Relaxed structures: Sc2Y3AlN6

In Sc2Y3AlN6, one N atom in 12 (next to 2 Sc and 4 Y) was replaced by C, O or S. All runs used one cell of 24 atoms, in which the atoms and the lattice relaxed.

C substituting for N (next to 2 Sc and 4 Y) in Sc2Y3AlN6 (P2/m), 1 in 12, spin-polarized, relaxed in PBE (VASP):
{"group": "C2/m", "cell": {"a": 11.462, "b": 6.613, "c": 9.883, "beta": 124.89}, "sites": [["Al", "4g", 0, 0.2406, 0], ["C", "2c", 0, 0, 0.5], ["N", "2d", 0, 0.5, 0.5], ["N", "4f", 0.25, 0.25, 0.5], ["N", "4i", 0.0053, 0, 0.1515], ["N", "4i", 0.0056, 0.5, 0.154], ["N", "8j", 0.2398, 0.2477, 0.1658], ["Sc", "4i", 0.2462, 0.5, 0.3275], ["Sc", "4i", 0.2474, 0, 0.3288], ["Y", "4i", 0.2499, 0.5, 0.0016], ["Y", "8j", 0.0027, 0.2524, 0.3285]]}

O substituting for N (next to 2 Sc and 4 Y) in Sc2Y3AlN6 (P2/m), 1 in 12, relaxed in PBE (VASP):
{"group": "C2/m", "cell": {"a": 11.467, "b": 6.557, "c": 9.815, "beta": 124.86}, "sites": [["Al", "4g", 0, 0.2444, 0], ["N", "2d", 0, 0.5, 0.5], ["N", "4f", 0.25, 0.25, 0.5], ["N", "4i", 0.0049, 0, 0.1513], ["N", "4i", 0.0054, 0.5, 0.1543], ["N", "8j", 0.2428, 0.2517, 0.1697], ["O", "2c", 0, 0, 0.5], ["Sc", "4i", 0.2384, 0.5, 0.3213], ["Sc", "4i", 0.2481, 0, 0.3308], ["Y", "4i", 0.2499, 0, 0.0004], ["Y", "8j", 0.0024, 0.251, 0.3295]]}

S substituting for N (next to 2 Sc and 4 Y) in Sc2Y3AlN6 (P2/m), 1 in 12, relaxed in PBE (VASP):
{"group": "C2/m", "cell": {"a": 11.588, "b": 6.689, "c": 9.988, "beta": 125.29}, "sites": [["Al", "4g", 0, 0.2373, 0], ["N", "2d", 0, 0.5, 0.5], ["N", "4f", 0.25, 0.25, 0.5], ["N", "4i", 0.0032, 0.5, 0.1492], ["N", "4i", 0.0065, 0, 0.1514], ["N", "8j", 0.2388, 0.2495, 0.1645], ["S", "2c", 0, 0, 0.5], ["Sc", "4i", 0.2335, 0.5, 0.3105], ["Sc", "4i", 0.2486, 0.5, 0.6667], ["Y", "4i", 0.2457, 0, 0.9977], ["Y", "8j", 0.0049, 0.2628, 0.3204]]}
